Tetragonal Mn4Ir2Co4NiPdGa4 from first principles

Mn4Ir2Co4NiPdGa4 was built from Mn2IrCo2NiGa2 (P-4m2) by replacing 50% of the Ni by Pd in an ordered pattern.

r2SCAN: meta-GGA DFT (VASP), gave the structure
PBEsol: plane-wave DFT (Quantum ESPRESSO), relaxed for itself
MACE-MPA-0: machine-learned potential, relaxed for itself

Computing times, on virtual CPUs of a shared Intel Xeon server
Method | k-points | One run
r2SCAN (VASP) | 6×6×6 | not given
r2SCAN (GPAW) | 6×6×6 | 45 min on 8 CPUs
PBEsol (Quantum ESPRESSO) | 6×6×6 | not given
MS1 (VASP) | 6×6×6 | not given
MACE-MPA-0 | n/a | under 1 s on 1 CPU
PBEsol+DMFT (w2dynamics) | 6×6×6 | not given
One run is the wall time to compute the 16-atom cell from scratch, at fixed geometry with those k-points, plus any analysis of its bands, orbitals and charges, which differs between methods. DMFT's k-points and times are for primitive cells, which can have fewer atoms, and one run covers its bands and all the iterations of its loop.

r2SCAN tends to overstate a metal's moments. The formation energy's elemental references include antiferromagnetic fcc Mn. The density of states is a broadened average over interpolated bands, and can be 20% or more from the value at the Fermi level itself. The spins were started parallel, and another order may lie lower.

Tetragonal, I-42m (No. 121), with a = 5.901 Å, c = 11.701 Å
Mn 8i (0.243, 0.243, 0.3763)
Co 4c (0, 1/2, 0), 4e (0, 0, 0.2473)
Pd 2a (0, 0, 0)
Ni 2b (0, 0, 1/2)
Ga 8i (0.256, 0.256, 0.1230)
Ir 4d (0, 1/2, 1/4)

Property | r2SCAN | PBEsol | MACE-MPA-0
Formation energy (eV/atom) | −0.421 | −0.268 | −0.296
Spin moment per atom (μB) | 1.19 | 1.12 | n/a
Volume per atom (Å³) | 12.73 | 12.32 | 12.97
Bulk modulus (GPa) | n/a | n/a | 180
Density of states within 0.4 eV of E_F (states/eV per atom) | 0.42 | 0.51 | n/a

It has no band gap in r2SCAN, and the states at the Fermi level are mainly Co d and Mn d. Dynamical mean-field theory (PBEsol+DMFT in w2dynamics; U = 7.3 eV and J = 0.88 eV on Co d; U = 6 eV and J = 0.76 eV on Mn d; U = 8.5 eV and J = 0.93 eV on Ni d; U = 5.1 eV and J = 0.7 eV on Pd d) describes the paramagnet at 600 K. Such results depend on U and J. The paramagnet is a bad metal, in which d electrons of Mn scatter too strongly to form quasiparticles, so it has no mass enhancement. It has unscreened d moments of up to 3.6 μB.

At 0 K, MACE-MPA-0 finds no imaginary vibration in a supercell of 64 atoms.